Relaxed structures: CrVMoO7

In CrVMoO7, one Cr atom in 4 was replaced by Ti, Mn or Sn. All runs used one cell of 40 atoms, in which the atoms and the lattice relaxed.

CrVMoO7 (P-1), spin-polarized, relaxed in HSE06:
{"group": "P-1", "cell": {"a": 5.524, "b": 6.613, "c": 7.847, "alpha": 95.95, "beta": 90.07, "gamma": 101.44}, "sites": [["Cr", "2i", 0.1704, 0.6874, 0.0961], ["Mo", "2i", 0.2968, 0.2127, 0.6095], ["O", "2i", 0.0679, 0.3164, 0.7195], ["O", "2i", 0.1069, 0.3765, 0.0756], ["O", "2i", 0.2053, 0.9893, 0.1137], ["O", "2i", 0.2216, 0.9523, 0.5996], ["O", "2i", 0.3353, 0.2937, 0.391], ["O", "2i", 0.4172, 0.6954, 0.9186], ["O", "2i", 0.429, 0.707, 0.2681], ["V", "2i", 0.3088, 0.238, 0.1629]]}

CrVMoO7 (P-1), spin-polarized, relaxed in PBEsol:
{"group": "P-1", "cell": {"a": 5.494, "b": 6.554, "c": 7.845, "alpha": 83.37, "beta": 89.75, "gamma": 78.02}, "sites": [["Cr", "2i", 0.1702, 0.312, 0.0955], ["Mo", "2i", 0.299, 0.7888, 0.6086], ["O", "2i", 0.0688, 0.683, 0.723], ["O", "2i", 0.1021, 0.6231, 0.0754], ["O", "2i", 0.2021, 0.0161, 0.1132], ["O", "2i", 0.2182, 0.0557, 0.5946], ["O", "2i", 0.3406, 0.7007, 0.392], ["O", "2i", 0.412, 0.3085, 0.9225], ["O", "2i", 0.4228, 0.2922, 0.2663], ["V", "2i", 0.3089, 0.76, 0.1629]]}

CrVMoO7 (P-1), spin-polarized, relaxed in r2SCAN:
{"group": "P-1", "cell": {"a": 5.514, "b": 6.593, "c": 7.86, "alpha": 96.26, "beta": 90.22, "gamma": 101.8}, "sites": [["Cr", "2i", 0.1721, 0.6877, 0.0952], ["Mo", "2i", 0.2916, 0.2103, 0.6089], ["O", "2i", 0.0629, 0.3173, 0.7194], ["O", "2i", 0.1063, 0.3766, 0.0751], ["O", "2i", 0.2055, 0.9869, 0.1118], ["O", "2i", 0.2127, 0.9458, 0.5967], ["O", "2i", 0.3379, 0.2974, 0.3923], ["O", "2i", 0.4112, 0.6905, 0.917], ["O", "2i", 0.4322, 0.7089, 0.2657], ["V", "2i", 0.3104, 0.2396, 0.1636]]}

Ti substituting for Cr in CrVMoO7 (P-1), 1 in 4, spin-polarized, relaxed in HSE06:
40
Lattice="-4.1762 6.5432 -0.0176 -6.8949 -6.5217 0.0029 -5.5087 0.8727 7.8038" pbc="T T T"
O -5.454 -2.38 0.579
O -8.274 -1.903 0.61
O -2.744 -1.89 0.634
O -4.094 4.165 0.598
Ti -5.445 -4.422 0.661
Cr -4.163 2.156 0.755
O -9.926 0.185 0.867
O -4.39 0.201 0.888
V -9.687 -1.403 1.265
V -4.166 -1.375 1.263
O -8.323 2.2 2.106
O -2.765 2.175 2.081
O -6.829 -4.258 2.18
O -5.499 2.343 2.186
Mo -8.249 -4.799 3.047
O -9.581 -1.55 3.036
O -8.271 4.99 3.022
O -12.381 0.06 3.126
O -6.829 0.091 3.112
Mo -6.891 1.767 3.05
O -8.33 -4.082 4.712
O -9.763 0.799 4.713
O -4.224 0.83 4.681
Mo -8.333 5.695 4.735
Mo -9.688 -0.88 4.76
O -6.981 2.464 4.75
O -11.093 -1.476 5.602
O -9.733 5.136 5.608
O -13.821 -1.275 5.681
O -8.279 -1.293 5.716
V -12.312 2.248 6.524
V -6.914 2.293 6.533
O -12.172 0.64 6.895
O -6.692 0.722 6.913
Cr -12.421 -1.244 7.022
Cr -11.054 5.297 7.043
O -12.498 -3.264 7.218
O -13.906 2.772 7.229
O -8.33 2.816 7.163
O -11.091 3.337 7.216

Ti substituting for Cr in CrVMoO7 (P-1), 1 in 4, spin-polarized, relaxed in PBEsol:
40
Lattice="-4.1384 6.435 0.0134 -6.8735 -6.44 -0.0553 -5.4578 0.8957 7.7935" pbc="T T T"
O -8.197 -1.913 0.547
O -5.457 -2.327 0.555
O -2.695 -1.918 0.567
O -4.092 4.074 0.593
Ti -5.498 -4.347 0.705
Cr -4.144 2.098 0.745
O -9.879 0.181 0.847
O -4.347 0.219 0.893
V -9.638 -1.436 1.233
V -4.118 -1.385 1.254
O -6.833 -4.168 2.141
O -8.281 2.162 2.08
O -2.784 2.158 2.076
O -5.455 2.304 2.141
Mo -8.263 -4.733 3.017
O -9.525 -1.595 3.017
O -12.337 0.003 3.121
O -6.779 0.027 3.131
Mo -6.841 1.725 3.054
O -8.154 4.861 3.052
O -9.685 0.858 4.607
O -4.19 0.89 4.609
O -8.319 -3.971 4.704
Mo -9.603 -0.841 4.713
O -6.933 2.481 4.737
Mo -8.238 5.625 4.742
O -11.013 -1.407 5.604
O -9.643 5.051 5.634
O -8.179 -1.251 5.686
O -13.687 -1.215 5.663
V -12.302 2.277 6.492
V -6.854 2.285 6.523
O -12.091 0.676 6.874
O -6.611 0.682 6.892
Cr -12.327 -1.2 7.002
Cr -10.959 5.23 7.037
O -12.399 -3.189 7.161
O -13.763 2.786 7.188
O -8.282 2.814 7.198
O -10.998 3.243 7.194

Ti substituting for Cr in CrVMoO7 (P-1), 1 in 4, spin-polarized, relaxed in r2SCAN:
40
Lattice="-4.1616 6.4974 0.0152 -6.8967 -6.4927 -0.0128 -5.513 0.8907 7.8259" pbc="T T T"
O -5.452 -2.367 0.573
O -8.238 -1.914 0.62
O -2.711 -1.919 0.64
O -4.091 4.124 0.611
Ti -5.469 -4.398 0.682
Cr -4.152 2.127 0.756
O -9.934 0.173 0.88
O -4.367 0.205 0.894
V -9.675 -1.427 1.281
V -4.145 -1.388 1.276
O -8.287 2.165 2.118
O -2.749 2.172 2.076
O -6.814 -4.218 2.193
O -5.458 2.326 2.201
Mo -8.245 -4.784 3.054
O -9.574 -1.581 3.06
Mo -6.853 1.737 3.081
O -8.242 4.926 3.074
O -12.362 0.012 3.162
O -6.795 0.041 3.164
O -4.277 0.888 4.644
O -8.352 -4.045 4.73
O -9.782 0.838 4.695
Mo -9.704 -0.858 4.77
O -6.979 2.495 4.765
Mo -8.344 5.691 4.768
O -11.119 -1.46 5.619
O -9.745 5.108 5.649
O -8.293 -1.272 5.747
O -13.822 -1.209 5.724
V -12.346 2.268 6.558
V -6.924 2.307 6.553
O -12.118 0.662 6.95
O -6.695 0.718 6.946
Cr -12.423 -1.212 7.052
Cr -11.051 5.28 7.092
O -12.504 -3.224 7.229
O -13.881 2.765 7.25
O -8.361 2.845 7.181
O -11.094 3.309 7.25

Mn substituting for Cr in CrVMoO7 (P-1), 1 in 4, spin-polarized, relaxed in HSE06:
40
Lattice="-4.1785 6.603 -0.0126 -6.8365 -6.5411 0.0284 -5.5058 0.8913 7.7879" pbc="T T T"
O -5.414 -2.225 0.587
O -2.695 -1.899 0.649
O -4.105 4.141 0.582
O -8.185 -1.969 0.67
Cr -4.154 2.166 0.744
Mn -5.482 -4.437 0.754
O -9.856 0.076 0.873
O -4.312 0.246 0.91
V -9.621 -1.458 1.299
V -4.117 -1.343 1.275
O -8.29 2.204 2.065
O -2.742 2.212 2.093
O -6.761 -4.271 2.164
O -5.476 2.34 2.185
Mo -6.883 1.777 3.039
Mo -8.179 -4.793 3.059
O -9.567 -1.582 3.094
O -12.349 0.134 3.127
O -6.818 0.1 3.115
O -8.252 5.035 3.05
O -9.71 0.875 4.622
O -4.201 0.826 4.679
O -6.951 2.477 4.747
Mo -8.332 5.747 4.745
O -8.265 -4.083 4.764
Mo -9.657 -0.806 4.756
O -11.072 -1.346 5.615
O -9.741 5.182 5.605
O -13.767 -1.244 5.724
O -8.258 -1.232 5.719
V -6.864 2.316 6.529
V -12.417 2.358 6.535
O -6.647 0.741 6.915
O -12.21 0.787 6.924
Cr -11.044 5.367 7.048
Cr -12.366 -1.188 7.066
O -12.392 -3.227 7.231
O -8.285 2.839 7.156
O -13.857 2.89 7.161
O -11.124 3.331 7.2

Mn substituting for Cr in CrVMoO7 (P-1), 1 in 4, spin-polarized, relaxed in PBEsol:
40
Lattice="-4.1366 6.4934 0.0266 -6.8341 -6.4743 -0.0177 -5.4752 0.907 7.7771" pbc="T T T"
O -5.423 -2.237 0.559
O -8.135 -1.993 0.634
O -2.668 -1.913 0.615
O -4.093 4.082 0.599
Mn -5.469 -4.405 0.721
Cr -4.122 2.124 0.748
O -9.824 0.088 0.813
O -4.301 0.255 0.906
V -9.585 -1.462 1.277
V -4.108 -1.359 1.267
O -6.73 -4.227 2.117
O -8.241 2.15 2.067
O -2.735 2.183 2.075
O -5.416 2.308 2.172
Mo -8.161 -4.751 3.022
O -9.521 -1.581 3.075
O -12.285 0.046 3.143
O -6.755 0.032 3.14
Mo -6.824 1.731 3.051
O -8.184 4.91 3.084
O -9.697 0.913 4.604
O -4.204 0.886 4.625
O -8.26 -4.002 4.716
Mo -9.625 -0.787 4.737
O -6.925 2.475 4.746
Mo -8.278 5.678 4.762
O -11.045 -1.344 5.612
O -9.691 5.11 5.646
O -13.697 -1.221 5.72
O -8.21 -1.206 5.716
V -12.349 2.327 6.531
V -6.834 2.311 6.53
O -12.15 0.728 6.921
O -6.612 0.706 6.916
Cr -12.321 -1.174 7.046
Cr -10.98 5.304 7.067
O -12.348 -3.172 7.184
O -8.273 2.844 7.176
O -13.8 2.879 7.173
O -11.034 3.29 7.209

Mn substituting for Cr in CrVMoO7 (P-1), 1 in 4, spin-polarized, relaxed in r2SCAN:
40
Lattice="-4.162 6.5464 0.0205 -6.8458 -6.5079 0.0087 -5.5096 0.9065 7.8029" pbc="T T T"
O -5.42 -2.247 0.579
O -4.095 4.115 0.602
Mn -5.476 -4.424 0.733
O -8.161 -2 0.689
O -2.676 -1.923 0.66
O -9.835 0.088 0.845
Cr -4.137 2.142 0.754
O -4.312 0.242 0.907
V -9.61 -1.459 1.306
V -4.116 -1.361 1.284
O -8.249 2.173 2.073
O -2.719 2.189 2.087
O -6.734 -4.25 2.151
O -5.43 2.327 2.207
Mo -8.161 -4.782 3.051
O -9.567 -1.582 3.106
Mo -6.844 1.745 3.063
O -8.236 4.964 3.097
O -6.78 0.049 3.152
O -12.317 0.071 3.164
O -9.746 0.918 4.625
O -8.274 -4.034 4.749
O -4.239 0.878 4.657
Mo -9.683 -0.78 4.765
O -6.957 2.489 4.76
Mo -8.345 5.726 4.779
O -11.106 -1.338 5.625
O -9.761 5.147 5.643
O -8.28 -1.206 5.748
O -13.786 -1.219 5.762
V -6.878 2.325 6.545
V -12.416 2.354 6.559
O -6.655 0.734 6.947
O -12.216 0.769 6.968
Cr -12.379 -1.176 7.089
Cr -11.044 5.343 7.096
O -12.409 -3.193 7.227
O -13.871 2.911 7.177
O -8.315 2.863 7.171
O -11.112 3.316 7.239

Sn substituting for Cr in CrVMoO7 (P-1), 1 in 4, spin-polarized, relaxed in HSE06:
40
Lattice="-4.226 6.6196 -0.0053 -6.8991 -6.5478 0.0072 -5.5517 0.9128 7.8322" pbc="T T T"
O -5.482 -2.32 0.578
O -8.303 -1.882 0.617
O -4.128 4.197 0.618
Sn -5.492 -4.429 0.712
O -2.756 -1.879 0.666
Cr -4.201 2.195 0.753
O -9.985 0.162 0.92
O -4.393 0.237 0.903
V -9.715 -1.422 1.301
V -4.176 -1.338 1.28
O -2.757 2.217 2.065
O -8.271 2.266 2.148
O -6.815 -4.238 2.229
O -5.466 2.375 2.245
Mo -8.281 -4.81 3.062
O -9.613 -1.578 3.074
O -12.489 0.129 3.132
O -6.818 0.113 3.139
Mo -6.861 1.792 3.097
O -8.374 5.092 3.053
O -8.333 -4.122 4.714
O -9.782 0.806 4.675
O -4.287 0.859 4.682
Mo -9.732 -0.87 4.788
O -7.007 2.496 4.788
Mo -8.443 5.801 4.766
O -11.171 -1.406 5.614
O -13.919 -1.18 5.701
O -9.833 5.249 5.663
O -8.331 -1.264 5.765
V -12.43 2.337 6.572
V -7.005 2.336 6.568
O -12.203 0.709 6.904
Cr -12.505 -1.144 7.028
O -6.762 0.775 6.977
O -14.004 2.919 7.076
Cr -11.155 5.391 7.108
O -12.622 -3.192 7.239
O -8.435 2.868 7.163
O -11.201 3.443 7.299

Sn substituting for Cr in CrVMoO7 (P-1), 1 in 4, spin-polarized, relaxed in PBEsol:
40
Lattice="-4.1942 6.5128 0.0161 -6.8916 -6.47 -0.0202 -5.5252 0.9135 7.8321" pbc="T T T"
O -5.494 -2.284 0.561
O -8.257 -1.881 0.57
O -2.702 -1.923 0.602
O -4.132 4.096 0.598
Cr -4.169 2.124 0.721
Sn -5.533 -4.364 0.761
O -10.017 0.154 0.947
O -4.348 0.243 0.875
V -9.699 -1.458 1.296
V -4.125 -1.354 1.27
O -2.788 2.183 2.048
O -8.253 2.259 2.162
O -5.435 2.313 2.172
O -6.856 -4.106 2.288
Mo -8.322 -4.746 3.063
O -9.59 -1.629 3.084
O -6.788 0.04 3.148
O -12.443 0.071 3.142
Mo -6.816 1.74 3.092
O -8.273 4.988 3.076
O -9.737 0.847 4.631
O -4.263 0.918 4.637
O -8.379 -4.016 4.75
Mo -9.69 -0.85 4.774
O -6.939 2.483 4.772
Mo -8.375 5.728 4.776
O -11.132 -1.361 5.656
O -13.828 -1.141 5.714
O -9.777 5.16 5.683
O -8.272 -1.261 5.76
V -12.408 2.334 6.542
V -6.961 2.299 6.558
O -12.196 0.734 6.931
Cr -12.465 -1.131 7.044
O -6.709 0.701 6.961
O -13.886 2.867 7.146
Cr -11.089 5.318 7.1
O -12.552 -3.129 7.213
O -8.404 2.848 7.188
O -11.119 3.311 7.245

Sn substituting for Cr in CrVMoO7 (P-1), 1 in 4, spin-polarized, relaxed in r2SCAN:
40
Lattice="-4.2041 6.5603 0.0413 -6.9008 -6.5129 0.043 -5.5976 0.9121 7.8802" pbc="T T T"
O -5.45 -2.324 0.6
O -4.105 4.137 0.63
Sn -5.49 -4.415 0.747
O -8.251 -1.889 0.722
O -2.695 -1.925 0.72
Cr -4.167 2.146 0.759
O -4.349 0.219 0.913
O -10.004 0.149 0.993
V -4.133 -1.364 1.329
V -9.703 -1.451 1.392
O -2.702 2.195 2.043
O -8.195 2.225 2.176
O -6.766 -4.174 2.308
O -5.394 2.335 2.273
Mo -8.236 -4.804 3.103
Mo -6.788 1.739 3.15
O -9.653 -1.61 3.18
O -6.777 0.04 3.193
O -12.416 0.058 3.202
O -8.345 5.023 3.158
O -9.858 0.848 4.736
O -4.448 0.926 4.669
O -8.349 -4.109 4.779
O -7.016 2.499 4.822
Mo -8.528 5.79 4.843
Mo -9.827 -0.846 4.868
O -11.282 -1.379 5.7
O -9.918 5.188 5.731
O -8.431 -1.262 5.868
O -13.998 -1.082 5.856
V -12.48 2.331 6.644
V -7.05 2.327 6.607
O -6.809 0.751 7.042
O -9.852 -3.722 7.108
O -12.194 0.737 7.112
Cr -12.568 -1.112 7.155
O -8.505 2.873 7.188
Cr -11.195 5.349 7.215
O -12.674 -3.162 7.339
O -11.246 3.374 7.375
